Relaxed structures: Mo2V2S3Se5

In Mo2V2S3Se5, one Mo atom in 4 (next to 4 S and 2 Se) was replaced by Cr or Nb. All runs used one cell of 24 atoms, in which the atoms and the lattice relaxed.

Mo2V2S3Se5 (Pm), relaxed in r2SCAN+rVV10:
{"group": "Pm", "cell": {"a": 5.658, "b": 3.261, "c": 12.553, "beta": 90.68}, "sites": [["Mo", "1a", 0.3499, 0, 0.2548], ["Mo", "1b", 0.1703, 0.5, 0.7484], ["S", "1a", 0.327, 0, 0.6275], ["S", "1a", 0.333, 0, 0.8696], ["S", "1a", 0.6872, 0, 0.369], ["Se", "1a", 0.6778, 0, 0.122], ["Se", "1b", 0.1659, 0.5, 0.1255], ["Se", "1b", 0.1725, 0.5, 0.384], ["Se", "1b", 0.8158, 0.5, 0.6224], ["Se", "1b", 0.8228, 0.5, 0.8738], ["V", "1a", 0.6452, 0, 0.7485], ["V", "1b", 0.8328, 0.5, 0.2545]]}

Cr substituting for Mo (next to 4 S and 2 Se) in Mo2V2S3Se5 (Pm), 1 in 4, spin-polarized, relaxed in r2SCAN+rVV10:
24
Lattice="0 6.5169 0 -5.6579 3.2584 -0.0308 0.0733 3.2584 12.6" pbc="T T T"
Se -3.814 3.261 1.522
Se -3.814 6.515 1.522
Se -0.93 1.629 1.586
Se -0.931 4.888 1.581
Mo -1.948 3.259 3.207
V -4.68 4.888 3.188
Mo -1.948 6.516 3.207
V -4.679 8.146 3.183
S -3.844 6.518 4.643
S -3.844 9.774 4.643
Se -0.943 4.888 4.835
Se -0.947 8.146 4.84
Se -4.583 4.888 7.804
Se -4.609 8.146 7.84
S -1.804 3.283 7.926
S -1.804 6.492 7.926
Cr -0.916 4.888 9.414
V -3.602 6.521 9.403
Mo -0.908 8.146 9.416
V -3.602 9.771 9.403
S -1.816 6.489 10.902
Se -4.631 8.146 10.95
S -1.816 9.803 10.902
Se -4.603 11.404 10.989

Cr substituting for Mo (next to 4 S and 2 Se) in Mo2V2S3Se5 (Pm), 1 in 4, spin-polarized, relaxed in rVV10:
24
Lattice="0 6.5967 0 -5.7217 3.2983 -0.0608 0.141 3.2983 12.5871" pbc="T T T"
Se -0.937 1.649 1.545
Se -3.862 3.301 1.469
Se -0.938 4.947 1.541
Se -3.862 6.594 1.469
Mo -1.981 3.299 3.193
V -4.759 4.947 3.158
Mo -1.981 6.596 3.193
V -4.758 8.246 3.153
S -3.917 6.598 4.617
S -3.917 9.893 4.617
Se -0.968 4.947 4.858
Se -0.972 8.246 4.864
Se -4.546 4.947 7.736
Se -4.584 8.246 7.794
S -1.726 3.335 7.906
S -1.726 6.56 7.906
Cr -0.851 4.947 9.408
V -3.569 6.581 9.38
Mo -0.829 8.246 9.409
V -3.569 9.91 9.38
S -1.756 6.558 10.898
Se -4.62 8.246 10.931
S -1.756 9.934 10.898
Se -4.582 11.544 10.992

Nb substituting for Mo (next to 4 S and 2 Se) in Mo2V2S3Se5 (Pm), 1 in 4, spin-polarized, relaxed in r2SCAN+rVV10:
24
Lattice="0 6.5621 0 -5.7091 3.2811 -0.0286 0.0675 3.2811 12.6083" pbc="T T T"
Se -3.843 3.28 1.528
Se -3.843 6.563 1.528
Se -0.935 1.641 1.589
Se -0.935 4.922 1.589
Mo -1.961 3.281 3.204
V -4.715 4.922 3.183
Mo -1.961 6.562 3.204
V -4.716 8.203 3.184
S -3.87 6.561 4.634
S -3.87 9.844 4.634
Se -0.949 4.922 4.827
Se -0.949 8.203 4.827
Se -4.654 4.922 7.828
Se -4.608 8.203 7.78
S -1.848 3.258 7.899
S -1.848 6.585 7.899
Nb -0.902 4.922 9.429
V -3.666 6.578 9.415
Mo -0.941 8.203 9.427
V -3.666 9.827 9.415
S -1.86 6.585 10.953
Se -4.627 8.203 11.037
S -1.86 9.82 10.953
Se -4.672 11.484 10.989

Nb substituting for Mo (next to 4 S and 2 Se) in Mo2V2S3Se5 (Pm), 1 in 4, spin-polarized, relaxed in rVV10:
24
Lattice="0 6.6563 0 -5.7722 3.3281 -0.0536 0.1234 3.3281 12.6094" pbc="T T T"
Se -3.894 3.327 1.486
Se -3.894 6.658 1.486
Se -0.942 1.664 1.559
Se -0.943 4.992 1.558
Mo -1.995 3.328 3.199
V -4.793 4.992 3.166
Mo -1.995 6.656 3.199
V -4.792 8.32 3.167
S -3.943 6.655 4.616
S -3.943 9.985 4.616
Se -0.972 4.992 4.854
Se -0.971 8.32 4.855
Se -4.583 8.32 7.748
Se -4.623 4.992 7.805
S -1.8 3.311 7.868
S -1.8 6.674 7.868
Nb -0.86 4.992 9.431
V -3.605 6.688 9.405
Mo -0.914 8.32 9.429
V -3.605 9.953 9.405
S -1.825 6.673 10.977
Se -4.615 8.32 11.029
S -1.825 9.968 10.977
Se -4.652 11.648 10.971
